Crystal record: Cr2TiTa2C5 (R3m)

The starting structure is that of TaC (Fm-3m), with 1/5 of the Ta replaced by Ti and 2/5 of the Ta replaced by Cr in one ordered arrangement.

The geometry is from PBEsol (VASP, 520 eV cutoff) under symmetry constraints. Values from the machine-learned potential SevenNet-l3i5 and r2SCAN (VASP) follow a separate relaxation.

Computing times, on virtual CPUs of a shared Intel Xeon server
Method | k-points | One run
PBEsol (VASP) | 12×12×12 | 4.8 min on 12 CPUs
r2SCAN (VASP) | 12×12×12 | 6.2 min on 16 CPUs
rMS-RPBEl (VASP) | 12×12×12 | 5.3 min on 16 CPUs
SevenNet-l3i5 | n/a | 1 s on 1 CPU
One run is the wall time to compute the 10-atom cell from scratch, at fixed geometry with those k-points, plus any analysis of its bands, orbitals and charges, which differs between methods.

The formation energy's elemental references include diamond-cubic C. The spins were started parallel, and another order may lie lower.

The crystal is trigonal (R3m). Its primitive cell in JSON:
{"lattice_angstrom": [[3.0616, 0.0, 0.0], [-1.5308, -2.6514, 0.0], [0.0, 1.7676, -12.0218]], "species": ["C", "C", "C", "C", "C", "Ti", "Cr", "Cr", "Ta", "Ta"], "fractional": [[0.6988, 0.3977, 0.0965], [0.1037, 0.2075, 0.3112], [0.4983, 0.9966, 0.4949], [0.9027, 0.8053, 0.708], [0.2969, 0.5938, 0.8907], [0.9969, 0.9938, 0.9907], [0.8004, 0.6009, 0.4013], [0.6001, 0.2001, 0.8002], [0.4017, 0.8034, 0.205], [0.2005, 0.4009, 0.6014]]}

Formation energy (eV/atom): PBEsol gives −0.391, SevenNet-l3i5 gives −0.378
Spin moment per atom (μB): PBEsol gives 0.28, r2SCAN gives 0.46
Volume per atom (Å³): PBEsol gives 9.76, SevenNet-l3i5 gives 9.93
Bulk modulus (GPa): SevenNet-l3i5 gives 264

It has no band gap in PBEsol.

At 0 K, SevenNet-l3i5 finds no imaginary vibration in a supercell of 40 atoms.